Relaxed structures: SnO

In SnO, one Sn atom in 16 was replaced by Si, P or Hf. All runs used one cell of 32 atoms, in which the atoms and the lattice relaxed.

Si substituting for Sn in SnO (P4/nmm), 1 in 16, relaxed in r2SCAN+rVV10 (VASP):
{"group": "I4mm", "cell": {"a": 10.65, "c": 9.416}, "sites": [["O", "8c", 0.1149, 0.1149, 0.8691], ["O", "8c", 0.1249, 0.1249, 0.3728], ["O", "16e", 0.1256, 0.3719, 0.8749], ["Si", "2a", 0, 0, 0.7904], ["Sn", "2a", 0, 0, 0.2496], ["Sn", "4b", 0, 0.5, 0.2525], ["Sn", "8c", 0.2484, 0.2484, 0.7498], ["Sn", "8d", 0, 0.2451, 0.5005], ["Sn", "8d", 0, 0.25, 0.9966]]}

Si substituting for Sn in SnO (P4/nmm), 1 in 16, relaxed in rev-vdW-DF2 (VASP):
{"group": "I4mm", "cell": {"a": 10.784, "c": 9.587}, "sites": [["O", "8c", 0.1147, 0.1147, 0.8692], ["O", "8c", 0.1249, 0.1249, 0.3725], ["O", "16e", 0.1256, 0.3718, 0.8752], ["Si", "2a", 0, 0, 0.79], ["Sn", "2a", 0, 0, 0.2508], ["Sn", "4b", 0, 0.5, 0.2542], ["Sn", "8c", 0.2483, 0.2483, 0.7515], ["Sn", "8d", 0, 0.2451, 0.499], ["Sn", "8d", 0, 0.2496, 0.9952]]}

P substituting for Sn in SnO (P4/nmm), 1 in 16, relaxed in r2SCAN+rVV10 (VASP):
32
Lattice="7.4849 0.0156 4.701 0 7.6899 4.7258 -7.4849 0.0156 4.701" pbc="T T T"
Sn -0.038 1.906 3.548
Sn 3.754 1.906 3.548
Sn 0.034 5.686 3.6
O 1.858 5.372 4.597
O -6.972 0.019 4.686
O -4.282 0.019 4.686
O 1.858 1.957 4.697
O -0.168 3.748 4.722
O -0.002 0.038 4.754
O 3.717 0.038 4.754
O -2.02 1.789 4.753
O 5.735 1.789 4.753
O -1.803 5.891 4.804
O -5.627 1.99 4.877
P -5.627 0.435 5.494
Sn 1.858 0.039 5.919
Sn 1.858 3.767 5.892
Sn -1.932 3.852 5.908
Sn 5.648 3.852 5.908
Sn -1.97 7.685 6.012
Sn -0.054 2.022 8.195
Sn 3.77 2.022 8.195
Sn -3.804 5.701 8.301
Sn -0.029 5.857 8.252
Sn 3.745 5.857 8.252
O -3.602 3.764 9.423
O -0.034 3.92 9.366
O 3.75 3.92 9.366
O 1.858 5.83 9.425
O -1.966 5.906 9.505
Sn 1.858 4.01 10.627
Sn -1.799 7.701 10.712

P substituting for Sn in SnO (P4/nmm), 1 in 16, relaxed in rev-vdW-DF2 (VASP):
32
Lattice="7.5606 0.0123 4.7736 0 7.804 4.793 -7.5606 0.0123 4.7736" pbc="T T T"
Sn -0.044 1.931 3.61
Sn 3.797 1.931 3.61
Sn 0.034 5.761 3.66
O 1.877 5.446 4.669
O -7.041 0.013 4.754
O -4.327 0.013 4.754
O -0.01 0.043 4.829
O 3.763 0.043 4.829
O -2.049 1.818 4.83
O 5.802 1.818 4.83
O 1.877 1.98 4.761
O -0.172 3.799 4.791
O -1.825 5.97 4.877
O -5.684 2.004 4.969
P -5.684 0.426 5.58
Sn 1.877 0.045 6.001
Sn 1.877 3.815 5.965
Sn -1.959 3.91 5.985
Sn -1.978 7.801 6.079
Sn -0.042 2.043 8.338
Sn 3.796 2.043 8.338
Sn -3.841 5.773 8.434
Sn -0.028 5.945 8.384
Sn 3.781 5.945 8.384
O -0.02 3.975 9.496
O 3.773 3.975 9.496
O -3.636 3.811 9.565
O 1.877 5.928 9.573
O -1.982 5.983 9.651
Sn -1.848 3.923 10.759
Sn 1.877 4.075 10.777
Sn -1.83 7.813 10.852

Hf substituting for Sn in SnO (P4/nmm), 1 in 16, relaxed in r2SCAN+rVV10 (VASP):
{"group": "I4mm", "cell": {"a": 10.725, "c": 9.324}, "sites": [["Hf", "2a", 0, 0, 0.7849], ["O", "8c", 0.1234, 0.1234, 0.8711], ["O", "8c", 0.1248, 0.1248, 0.3699], ["O", "16e", 0.125, 0.374, 0.3749], ["Sn", "2a", 0, 0, 0.2443], ["Sn", "4b", 0, 0.5, 0.2513], ["Sn", "8c", 0.2487, 0.2487, 0.2491], ["Sn", "8d", 0, 0.2413, 0.5023], ["Sn", "8d", 0, 0.2579, 0.9999]]}

Hf substituting for Sn in SnO (P4/nmm), 1 in 16, relaxed in rev-vdW-DF2 (VASP):
{"group": "I4mm", "cell": {"a": 10.868, "c": 9.465}, "sites": [["Hf", "2a", 0, 0, 0.7899], ["O", "8c", 0.123, 0.123, 0.8714], ["O", "8c", 0.1248, 0.1248, 0.3706], ["O", "16e", 0.1252, 0.3743, 0.3742], ["Sn", "2a", 0, 0, 0.246], ["Sn", "4b", 0, 0.5, 0.2519], ["Sn", "8c", 0.2488, 0.2488, 0.2498], ["Sn", "8d", 0, 0.2419, 0.501], ["Sn", "8d", 0, 0.2584, 0.9988]]}
